CaRuO2S (P4/mmm)

CaRuO2S was modelled from SrRuO2S (P4/mmm; itself made from SrRuO3 by substitution) by replacing Sr by Ca.

How was it computed?
Structure relaxed by PBE in the program VASP. Relaxed separately: the machine-learned potential MACE-MPA-0.

Computing times, on virtual CPUs of a shared server
Method | k-points | One run
PBE (VASP) | 9×9×7 | 2.7 min on 2 CPUs
r2SCAN (VASP) | 9×9×7 | 9 min on 2 CPUs
MACE-MPA-0 | n/a | under 1 s on 1 CPU
One run is the wall time to compute the 5-atom cell from scratch, at fixed geometry with those k-points, plus any analysis of its bands, orbitals and charges, which differs between methods.

A machine-learned potential finds that this structure, once disturbed, distorts and gains at least 115 meV per atom. The density of states is a broadened average over interpolated bands, and can be 20% or more from the value at the Fermi level itself. In a related crystal, the spin moment per atom still moved on a denser k-mesh. The formation energy's elemental references include the S8 molecule. Bulk CaRuO2S was computed with parallel spins. At its relaxed geometry under PBE, one antiparallel start ends within 15 meV per magnetic atom, so the true order is left open.

What does the calculation predict?
Property | PBE | MACE-MPA-0
Formation energy (eV/atom) | −1.299 | −1.329
Spin moment per atom (μB) | 0.13 | n/a
Volume per atom (Å³) | 15.10 | 15.73
Bulk modulus (GPa) | n/a | 83
Density of states at E_F (states/eV per atom) | 0.56 | n/a

It has no band gap in PBE, and the states at the Fermi level are mainly Ru d and O p.

What is known of its stability?
At 0 K, MACE-MPA-0 finds it unstable, with imaginary vibration at the zone centre (down to 217i cm⁻¹).

Where are the atoms?
data_CaRuO2S
_symmetry_space_group_name_H-M 'P4/mmm'
_symmetry_Int_Tables_number 123
_cell_length_a 3.874
_cell_length_b 3.874
_cell_length_c 5.032
_cell_angle_alpha 90
_cell_angle_beta 90
_cell_angle_gamma 90
loop_
_atom_site_label
_atom_site_fract_x
_atom_site_fract_y
_atom_site_fract_z
O1 0 0.5 0
S1 0 0 0.5
Ca1 0.5 0.5 0.5
Ru1 0 0 0